Relaxed structures: AgCu15Al4

The amount of Ge in AgCu15Al4 was varied, by putting it in place of one Al atom (site 2 of 2) in cells of 40 and 20 atoms. In each cell the atoms and the lattice relaxed.

AgCu15Al4 (P4/mmm), relaxed in r2SCAN+rVV10 (doubtful: the k-mesh, or the interpolation on it, may be too coarse):
{"group": "P4/mmm", "cell": {"a": 3.634, "c": 18.355}, "sites": [["Ag", "1c", 0.5, 0.5, 0], ["Al", "2h", 0.5, 0.5, 0.2024], ["Al", "2h", 0.5, 0.5, 0.4012], ["Cu", "1a", 0, 0, 0], ["Cu", "2e", 0, 0.5, 0.5], ["Cu", "2g", 0, 0, 0.2038], ["Cu", "2g", 0, 0, 0.4007], ["Cu", "4i", 0, 0.5, 0.105], ["Cu", "4i", 0, 0.5, 0.302]]}

AgCu15Al4 (P4/mmm), relaxed in HISS (doubtful: the k-mesh, or the interpolation on it, may be too coarse):
{"group": "P4/mmm", "cell": {"a": 3.683, "c": 18.603}, "sites": [["Ag", "1c", 0.5, 0.5, 0], ["Al", "2h", 0.5, 0.5, 0.2027], ["Al", "2h", 0.5, 0.5, 0.4016], ["Cu", "1a", 0, 0, 0], ["Cu", "2e", 0, 0.5, 0.5], ["Cu", "2g", 0, 0, 0.2043], ["Cu", "2g", 0, 0, 0.4008], ["Cu", "4i", 0, 0.5, 0.1055], ["Cu", "4i", 0, 0.5, 0.3023]]}

Ge substituting for Al (site 2 of 2) in AgCu15Al4 (P4/mmm), 12.5% Ge, relaxed in r2SCAN (doubtful: the k-mesh, or the interpolation on it, may be too coarse):
{"group": "I4mm", "cell": {"a": 5.18, "c": 36.602}, "sites": [["Ag", "2a", 0, 0, 0.4998], ["Ag", "2a", 0, 0, 0.9999], ["Al", "2a", 0, 0, 0.1007], ["Al", "2a", 0, 0, 0.3], ["Al", "2a", 0, 0, 0.3986], ["Al", "2a", 0, 0, 0.6016], ["Al", "2a", 0, 0, 0.7007], ["Al", "2a", 0, 0, 0.7991], ["Al", "2a", 0, 0, 0.8987], ["Cu", "4b", 0, 0.5, 0.1022], ["Cu", "4b", 0, 0.5, 0.2004], ["Cu", "4b", 0, 0.5, 0.2996], ["Cu", "4b", 0, 0.5, 0.3979], ["Cu", "4b", 0, 0.5, 0.5], ["Cu", "8c", 0.2494, 0.2494, 0.8489], ["Cu", "8c", 0.2494, 0.2494, 0.5527], ["Cu", "8c", 0.2498, 0.2498, 0.6511], ["Cu", "8c", 0.2498, 0.2498, 0.7502], ["Cu", "8c", 0.25, 0.25, 0.9472], ["Ge", "2a", 0, 0, 0.2009]]}

Ge substituting for Al (site 2 of 2) in AgCu15Al4 (P4/mmm), 12.5% Ge, relaxed in PBEsol (doubtful: the k-mesh, or the interpolation on it, may be too coarse):
{"group": "I4mm", "cell": {"a": 5.161, "c": 36.475}, "sites": [["Ag", "2a", 0, 0, 0.4998], ["Ag", "2a", 0, 0, 0], ["Al", "2a", 0, 0, 0.1006], ["Al", "2a", 0, 0, 0.3], ["Al", "2a", 0, 0, 0.3988], ["Al", "2a", 0, 0, 0.6013], ["Al", "2a", 0, 0, 0.7006], ["Al", "2a", 0, 0, 0.7992], ["Al", "2a", 0, 0, 0.899], ["Cu", "4b", 0, 0.5, 0.102], ["Cu", "4b", 0, 0.5, 0.2003], ["Cu", "4b", 0, 0.5, 0.2996], ["Cu", "4b", 0, 0.5, 0.3981], ["Cu", "4b", 0, 0.5, 0.5], ["Cu", "8c", 0.2495, 0.2495, 0.849], ["Cu", "8c", 0.2495, 0.2495, 0.5524], ["Cu", "8c", 0.2498, 0.2498, 0.7501], ["Cu", "8c", 0.2498, 0.2498, 0.651], ["Cu", "8c", 0.25, 0.25, 0.9475], ["Ge", "2a", 0, 0, 0.2008]]}

Ge substituting for Al (site 2 of 2) in AgCu15Al4 (P4/mmm), 12.5% Ge, relaxed in r2SCAN+rVV10 (doubtful: the k-mesh, or the interpolation on it, may be too coarse):
{"group": "I4mm", "cell": {"a": 5.16, "c": 36.471}, "sites": [["Ag", "2a", 0, 0, 0.4998], ["Ag", "2a", 0, 0, 0], ["Al", "2a", 0, 0, 0.1006], ["Al", "2a", 0, 0, 0.3], ["Al", "2a", 0, 0, 0.3987], ["Al", "2a", 0, 0, 0.6015], ["Al", "2a", 0, 0, 0.7007], ["Al", "2a", 0, 0, 0.7991], ["Al", "2a", 0, 0, 0.8988], ["Cu", "4b", 0, 0.5, 0.1021], ["Cu", "4b", 0, 0.5, 0.2004], ["Cu", "4b", 0, 0.5, 0.2996], ["Cu", "4b", 0, 0.5, 0.398], ["Cu", "4b", 0, 0.5, 0.5], ["Cu", "8c", 0.2494, 0.2494, 0.8489], ["Cu", "8c", 0.2494, 0.2494, 0.5525], ["Cu", "8c", 0.2499, 0.2499, 0.7501], ["Cu", "8c", 0.2499, 0.2499, 0.651], ["Cu", "8c", 0.25, 0.25, 0.9473], ["Ge", "2a", 0, 0, 0.2008]]}

Ge substituting for Al (site 2 of 2) in AgCu15Al4 (P4/mmm), 25% Ge, relaxed in r2SCAN (doubtful: the k-mesh, or the interpolation on it, may be too coarse):
20
Lattice="3.6816 0 0 0 3.6816 0 0 0 18.1492" pbc="T T T"
Cu 1.841 0 1.906
Cu 0 1.841 1.906
Cu 0 0 3.71
Al 1.841 1.841 3.67
Cu 1.841 0 5.478
Cu 0 1.841 5.478
Cu 0 0 7.278
Ge 1.841 1.841 7.289
Cu 1.841 0 9.09
Cu 0 1.841 9.09
Cu 0 0 10.876
Al 1.841 1.841 10.886
Cu 1.841 0 12.668
Cu 0 1.841 12.668
Cu 0 0 14.442
Al 1.841 1.841 14.466
Cu 1.841 0 16.228
Cu 0 1.841 16.228
Cu 0 0 18.145
Ag 1.841 1.841 18.139

Ge substituting for Al (site 2 of 2) in AgCu15Al4 (P4/mmm), 25% Ge, relaxed in PBEsol (doubtful: the k-mesh, or the interpolation on it, may be too coarse):
20
Lattice="3.664 0 0 0 3.664 0 0 0 18.124" pbc="T T T"
Cu 0 0 -0.001
Cu 1.832 0 1.897
Cu 0 1.832 1.897
Cu 0 0 3.701
Al 1.832 1.832 3.66
Cu 1.832 0 5.47
Cu 0 1.832 5.47
Cu 0 0 7.265
Ge 1.832 1.832 7.276
Cu 1.832 0 9.072
Cu 0 1.832 9.072
Cu 0 0 10.859
Al 1.832 1.832 10.866
Cu 1.832 0 12.652
Cu 0 1.832 12.652
Cu 0 0 14.426
Al 1.832 1.832 14.455
Cu 1.832 0 16.218
Cu 0 1.832 16.218
Ag 1.832 1.832 18.116

Ge substituting for Al (site 2 of 2) in AgCu15Al4 (P4/mmm), 25% Ge, relaxed in r2SCAN+rVV10 (doubtful: the k-mesh, or the interpolation on it, may be too coarse):
20
Lattice="3.6674 0 0 0 3.6674 0 0 0 18.0838" pbc="T T T"
Cu 1.834 0 1.896
Cu 0 1.834 1.896
Cu 0 0 3.693
Al 1.834 1.834 3.654
Cu 1.834 0 5.458
Cu 0 1.834 5.458
Cu 0 0 7.25
Ge 1.834 1.834 7.261
Cu 1.834 0 9.054
Cu 0 1.834 9.054
Cu 0 0 10.836
Al 1.834 1.834 10.845
Cu 1.834 0 12.624
Cu 0 1.834 12.624
Cu 0 0 14.393
Al 1.834 1.834 14.417
Cu 1.834 0 16.175
Cu 0 1.834 16.175
Cu 0 0 18.081
Ag 1.834 1.834 18.074

Ge substituting for Al (site 2 of 2) in AgCu15Al4 (P4/mmm), 25% Ge, relaxed in HISS (doubtful: the k-mesh, or the interpolation on it, may be too coarse):
20
Lattice="3.725 0 0 0 3.725 0 0 0 18.216" pbc="T T T"
Cu 0 0 0.002
Cu 1.862 0 1.93
Cu 0 1.862 1.93
Cu 0 0 3.748
Al 1.862 1.862 3.703
Cu 1.862 0 5.523
Cu 0 1.862 5.523
Cu 0 0 7.31
Ge 1.862 1.862 7.322
Cu 1.862 0 9.107
Cu 0 1.862 9.107
Cu 0 0 10.898
Al 1.862 1.862 10.909
Cu 1.862 0 12.699
Cu 0 1.862 12.699
Cu 0 0 14.477
Al 1.862 1.862 14.508
Cu 1.862 0 16.278
Cu 0 1.862 16.278
Ag 1.862 1.862 18.207

Ge substituting for Al (site 2 of 2) in AgCu15Al4 (P4/mmm), 25% Ge, relaxed in HSE06 (doubtful: the k-mesh, or the interpolation on it, may be too coarse):
20
Lattice="3.7277 0 0 0 3.7277 0 0 0 18.3024" pbc="T T T"
Cu 0 0 0.001
Cu 1.864 0 1.932
Cu 0 1.864 1.932
Al 1.864 1.864 3.712
Cu 0 0 3.756
Cu 1.864 0 5.539
Cu 0 1.864 5.539
Cu 0 0 7.342
Ge 1.864 1.864 7.355
Cu 1.864 0 9.157
Cu 0 1.864 9.157
Cu 0 0 10.956
Al 1.864 1.864 10.965
Cu 1.864 0 12.765
Cu 0 1.864 12.765
Cu 0 0 14.553
Al 1.864 1.864 14.584
Cu 1.864 0 16.361
Cu 0 1.864 16.361
Ag 1.864 1.864 18.293
